Relaxed structures: Au3CuSn4

Films of Au3CuSn4 with (100) faces were cut to different thicknesses. Each has the bulk's composition, and bare surfaces. Indices refer to the conventional cell of the ordered crystal (C2/m). On the hexagonal axes of the simpler crystal in which Cu and Au aren't told apart, (100) is of the type {0001}. The in-plane lattice was held at the bulk's, and all atoms relaxed.

Au3CuSn4 (C2/m), relaxed in PW91 (SIESTA):
{"group": "C2/m", "cell": {"a": 13.359, "b": 4.41, "c": 7.582, "beta": 124.51}, "sites": [["Au", "2d", 0, 0.5, 0.5], ["Au", "4i", 0.2409, 0, 0.2309], ["Cu", "2a", 0, 0, 0], ["Sn", "4i", 0.1135, 0.5, 0.9523], ["Sn", "4i", 0.1265, 0, 0.4588]]}

The (100) surface of Au3CuSn4 (C2/m), 5.5 Å film, relaxed in PW91 (SIESTA):
8
Lattice="7.5822 0 0 0 4.4088 0 0 0 18.2909" pbc="T T F"
Au 3.846 2.204 6.532
Sn 6.261 2.204 7.922
Sn 2.604 0 7.961
Au 7.572 0 9.145
Cu 3.781 2.204 9.145
Sn 4.957 0 10.33
Sn 1.3 2.204 10.369
Au 3.716 2.204 11.759

The (100) surface of Au3CuSn4 (C2/m), 11.0 Å film, relaxed in PW91 (SIESTA):
16
Lattice="7.5822 0 0 0 4.4088 0 0 0 23.7802" pbc="T T F"
Au 3.656 2.204 6.673
Sn 6.191 2.204 7.777
Sn 2.484 0 7.902
Au 7.459 0 8.95
Cu 3.684 2.204 9.314
Sn 4.908 0 10.307
Sn 1.193 2.204 10.428
Au 7.531 0 11.852
Au 3.811 2.204 11.928
Sn 2.566 0 13.352
Sn 6.434 2.204 13.473
Cu 0.075 0 14.466
Au 3.883 2.204 14.83
Sn 1.276 2.204 15.878
Sn 5.151 0 16.003
Au 0.103 0 17.107

The (100) surface of Au3CuSn4 (C2/m), 16.5 Å film, relaxed in PW91 (SIESTA):
24
Lattice="7.5822 0 0 0 4.4088 0 0 0 29.2695" pbc="T T F"
Au 3.74 2.204 6.641
Sn 6.311 2.204 7.687
Sn 2.506 0 7.786
Au 7.529 0 8.958
Cu 3.728 2.204 9.251
Sn 4.967 0 10.25
Sn 1.212 2.204 10.434
Au 3.831 2.204 11.838
Au 7.498 0 11.916
Sn 2.47 0 13.234
Sn 6.372 2.204 13.371
Cu 7.561 0 14.635
Au 3.77 2.204 14.635
Sn 1.168 2.204 15.899
Sn 5.07 0 16.036
Au 0.042 0 17.353
Au 3.709 2.204 17.431
Sn 6.328 2.204 18.836
Sn 2.573 0 19.019
Cu 3.812 2.204 20.019
Au 0.011 0 20.312
Sn 5.034 0 21.484
Sn 1.229 2.204 21.583
Au 3.8 2.204 22.629
